Relaxed structures: In2Al2PAs3

In In2Al2PAs3, one As atom in 12 (site 1 of 2) was replaced by Ge, Se or Sn. All runs used one cell of 32 atoms, in which the atoms and the lattice relaxed.

In2Al2PAs3 (Amm2), relaxed in r2SCAN+D3(BJ)-ATM:
{"group": "Amm2", "cell": {"a": 4.1, "b": 8.232, "c": 11.641}, "sites": [["Al", "2b", 0.5, 0, 0.1207], ["Al", "2b", 0.5, 0, 0.6256], ["As", "2a", 0, 0, 0.5104], ["As", "4e", 0.5, 0.2493, 0.239], ["In", "4d", 0, 0.2457, 0.8772], ["P", "2a", 0, 0, 0.011]]}

Ge substituting for As (site 1 of 2) in In2Al2PAs3 (Amm2), 1 in 12, relaxed in r2SCAN:
32
Lattice="0 -8.2729 0.0084 8.1745 -4.1423 5.8929 -8.1745 -4.1423 5.8929" pbc="T T T"
In 0.01 -6.239 1.441
In 0.093 -2.024 1.415
As -1.98 -10.353 3.087
As -2.034 -6.203 3.077
As 2.044 -6.198 3.083
Ge 2.044 -10.356 3.155
Al -2.026 -8.275 4.408
Al 2.044 -8.258 4.422
Al 2.044 -4.151 4.488
Al -6.131 -4.135 4.459
Al -2.027 -4.144 4.468
Al 6.115 -4.144 4.468
P -4.082 -4.133 5.744
As -4.08 -8.284 5.759
As -0.004 -8.27 5.798
As 4.091 -8.27 5.798
P -0.007 -4.163 5.792
P 4.094 -4.163 5.792
In -4.097 -10.381 7.334
In -0.004 -10.387 7.342
In 4.092 -10.387 7.342
In -4.18 -6.166 7.307
In -0.037 -6.178 7.36
In 4.124 -6.178 7.36
As -2.107 -14.495 8.98
As 2.044 -14.493 8.968
As -2.053 -10.345 8.97
As 2.044 -10.346 8.97
Al -2.061 -12.417 10.301
Al 2.044 -12.422 10.298
P -0.006 -8.275 11.637
As -0.007 -12.426 11.652

Ge substituting for As (site 1 of 2) in In2Al2PAs3 (Amm2), 1 in 12, relaxed in PBEsol:
32
Lattice="0 -8.2592 0.0101 8.1543 -4.1367 5.8717 -8.1543 -4.1367 5.8717" pbc="T T T"
In 0.009 -6.229 1.433
In 0.097 -2.017 1.407
As -1.968 -10.339 3.073
Ge 2.039 -10.342 3.145
As -2.03 -6.192 3.063
As 2.039 -6.185 3.069
Al -2.019 -8.263 4.389
Al 2.039 -8.242 4.403
Al -6.116 -4.127 4.447
Al -2.021 -4.137 4.455
Al 2.039 -4.145 4.478
Al 6.098 -4.137 4.455
As -4.068 -8.271 5.743
P -4.07 -4.126 5.728
As -0.002 -8.258 5.783
As 4.079 -8.258 5.783
P -0.006 -4.161 5.778
P 4.083 -4.161 5.778
In -4.086 -10.366 7.305
In -0.004 -10.374 7.314
In 4.081 -10.374 7.314
In -4.174 -6.154 7.278
In -0.04 -6.17 7.337
In 4.117 -6.17 7.337
As -2.109 -14.476 8.945
As 2.039 -14.473 8.935
As -2.047 -10.329 8.935
As 2.039 -10.328 8.936
Al -2.058 -12.4 10.261
Al 2.039 -12.404 10.261
As -0.009 -12.407 11.614
P -0.007 -8.263 11.599

Se substituting for As (site 1 of 2) in In2Al2PAs3 (Amm2), 1 in 12, relaxed in r2SCAN:
32
Lattice="0 -8.2841 0.02 8.209 -4.1561 5.8964 -8.209 -4.1561 5.8964" pbc="T T T"
In -0.083 -2.019 1.366
In -0.015 -6.244 1.469
As -2.037 -10.371 3.118
Se 2.052 -10.384 3.126
As -2.062 -6.219 3.098
As 2.052 -6.224 3.083
Al -2.05 -8.289 4.429
Al 2.052 -8.247 4.469
Al -2.044 -4.155 4.477
Al 2.052 -4.226 4.54
Al 6.148 -4.155 4.477
Al -6.157 -4.138 4.462
P -4.107 -4.122 5.75
As -4.111 -8.316 5.776
As -0.003 -8.306 5.788
As 4.107 -8.306 5.788
P -0.002 -4.164 5.779
P 4.107 -4.164 5.779
In -4.021 -6.175 7.262
In -0.011 -6.198 7.346
In 4.115 -6.198 7.346
In -4.089 -10.4 7.365
In 0.009 -10.408 7.359
In 4.095 -10.408 7.359
As -2.067 -14.527 9.015
As 2.052 -14.524 8.987
As -2.042 -10.375 8.994
As 2.052 -10.371 8.997
Al 2.052 -12.453 10.311
Al -2.055 -12.446 10.326
P 0.002 -8.279 11.646
As 0.007 -12.472 11.673

Se substituting for As (site 1 of 2) in In2Al2PAs3 (Amm2), 1 in 12, relaxed in PBEsol:
32
Lattice="0 -8.2771 0.0241 8.2085 -4.1556 5.8621 -8.2085 -4.1556 5.8621" pbc="T T T"
In -0.085 -2.015 1.367
In -0.017 -6.242 1.462
As -2.047 -10.367 3.101
Se 2.052 -10.378 3.098
As -2.064 -6.214 3.077
As 2.052 -6.218 3.059
Al -2.053 -8.284 4.405
Al 2.052 -8.246 4.439
Al -6.156 -4.14 4.443
Al -2.046 -4.154 4.457
Al 2.052 -4.217 4.512
Al 6.15 -4.154 4.457
P -0.003 -4.161 5.746
P 4.107 -4.161 5.746
P -4.107 -4.126 5.723
As -4.113 -8.311 5.753
As -0.004 -8.303 5.759
As 4.108 -8.303 5.759
In -4.019 -6.171 7.229
In -4.088 -10.398 7.324
In 0.009 -10.404 7.316
In 4.095 -10.404 7.316
In -0.005 -6.191 7.3
In 4.109 -6.191 7.3
As 2.052 -14.522 8.938
As -2.04 -10.369 8.939
As 2.052 -10.367 8.94
As -2.057 -14.523 8.963
Al -2.051 -12.44 10.268
Al 2.052 -12.449 10.252
As 0.009 -12.466 11.616
P 0.003 -8.281 11.585

Sn substituting for As (site 1 of 2) in In2Al2PAs3 (Amm2), 1 in 12, spin-polarized, relaxed in r2SCAN:
32
Lattice="0 -8.3468 0.0052 8.168 -4.177 5.9221 -8.168 -4.177 5.9221" pbc="T T T"
In 0.034 -2.046 1.259
In 0.002 -6.295 1.454
As -1.899 -10.442 3.105
As -2.033 -6.259 3.1
As 2.042 -6.252 3.102
Sn 2.042 -10.446 3.196
Al -1.988 -8.35 4.421
Al 6.072 -8.35 4.421
Al 2.042 -8.225 4.533
Al -6.126 -4.156 4.452
Al -1.992 -4.176 4.479
Al 6.076 -4.176 4.479
Al 2.042 -4.296 4.596
As -4.063 -8.401 5.741
P -4.065 -4.124 5.729
As -0.018 -8.315 5.881
As 4.102 -8.315 5.881
P -0.02 -4.219 5.872
P 4.104 -4.219 5.872
In -4.118 -6.223 7.181
In -4.086 -10.472 7.376
In -0.001 -10.476 7.38
In 4.085 -10.476 7.38
In -0.079 -6.23 7.45
In 4.163 -6.23 7.45
As -2.185 -14.619 9.027
As 2.042 -14.616 9.004
As -2.051 -10.436 9.022
As 2.042 -10.435 9.024
Al 2.042 -12.541 10.324
As -0.021 -12.578 11.663
P -0.019 -8.301 11.651

Sn substituting for As (site 1 of 2) in In2Al2PAs3 (Amm2), 1 in 12, spin-polarized, relaxed in PBEsol:
32
Lattice="0 -8.2949 0.0113 8.1786 -4.1555 5.906 -8.1786 -4.1555 5.906" pbc="T T T"
In 0.027 -2.024 1.283
In -0.006 -6.255 1.444
As -1.918 -10.385 3.094
As -2.037 -6.221 3.084
As 2.045 -6.207 3.072
Sn 2.045 -10.388 3.16
Al -1.998 -8.305 4.405
Al 6.087 -8.305 4.405
Al 2.045 -8.171 4.532
Al -2 -4.153 4.469
Al 6.089 -4.153 4.469
Al -6.134 -4.136 4.455
Al 2.045 -4.265 4.606
As -4.065 -8.341 5.733
P -4.066 -4.107 5.716
As -0.019 -8.272 5.861
As 4.108 -8.272 5.861
P -0.021 -4.206 5.856
P 4.11 -4.206 5.856
In -4.116 -6.179 7.189
In -4.083 -10.41 7.35
In 0.001 -10.421 7.364
In 4.088 -10.421 7.364
In -0.071 -6.2 7.442
In 4.16 -6.2 7.442
As -2.172 -14.54 9
As 2.045 -14.535 8.987
As -2.052 -10.377 8.99
As 2.045 -10.375 8.995
Al 2.045 -12.466 10.31
As -0.025 -12.497 11.639
P -0.023 -8.263 11.622

Sn substituting for As (site 1 of 2) in In2Al2PAs3 (Amm2), 1 in 12, spin-polarized, relaxed in r2SCAN+D3(BJ)-ATM:
32
Lattice="0 -8.3169 0.0053 8.1356 -4.1622 5.9007 -8.1356 -4.1622 5.9007" pbc="T T T"
In 0.038 -2.038 1.251
In 0.002 -6.273 1.448
As -1.885 -10.405 3.094
As -2.025 -6.236 3.089
As 2.034 -6.23 3.091
Sn 2.034 -10.409 3.186
Al -1.979 -8.32 4.404
Al 6.047 -8.32 4.404
Al -6.102 -4.14 4.435
Al 2.034 -8.194 4.519
Al -1.983 -4.161 4.462
Al 6.051 -4.161 4.462
Al 2.034 -4.282 4.581
As -4.046 -8.373 5.719
P -4.048 -4.108 5.706
As -0.018 -8.285 5.862
As 4.086 -8.285 5.862
P -0.02 -4.205 5.851
P 4.088 -4.205 5.851
In -4.105 -6.2 7.151
In -4.069 -10.436 7.349
In 0 -10.44 7.353
In 4.068 -10.44 7.353
In -0.082 -6.207 7.426
In 4.15 -6.207 7.426
As -2.183 -14.567 8.995
As 2.034 -14.564 8.971
As -2.042 -10.398 8.99
As 2.034 -10.397 8.993
Al 2.034 -12.497 10.286
As -0.022 -12.535 11.62
P -0.02 -8.27 11.607
